Relaxed structures: TaS2

In a sheet of TaS2, every S atom was replaced by O, Se or Te. Each began in the structure of TaS2, and the atoms and the in-plane lattice relaxed within its symmetry.

A sheet of TaO2, unstable to distortion according to a learned potential, relaxed in PBE (VASP):
3
Lattice="3.0479 0 0 -1.5239 2.6395 0 0 0 15.5368" pbc="T T F"
O 0 1.76 6.648
Ta 0 0 7.768
O 1.524 0.88 8.889

A sheet of TaTe2, relaxed in PBE (VASP):
3
Lattice="3.6966 0 0 -1.8483 3.2013 0 0 0 16.5486" pbc="T T F"
Te 0 2.134 6.448
Ta 0 0 8.274
Te 1.848 1.067 10.101

A sheet of TaTe2, relaxed in r2SCAN (GPAW):
3
Lattice="3.713 0 0 -1.8565 3.2155 0 0 0 16.5486" pbc="T T F"
Te 0 2.144 6.48
Ta 0 0 8.274
Te 1.856 1.072 10.068

A sheet of TaSe2, held on the lattice of TaS2, relaxed in PBE (VASP):
3
Lattice="3.3775 0 0 -1.6888 2.925 0 0 0 16.0904" pbc="T T F"
Se 0 1.95 6.334
Ta 0 0 8.045
Se 1.689 0.975 9.756
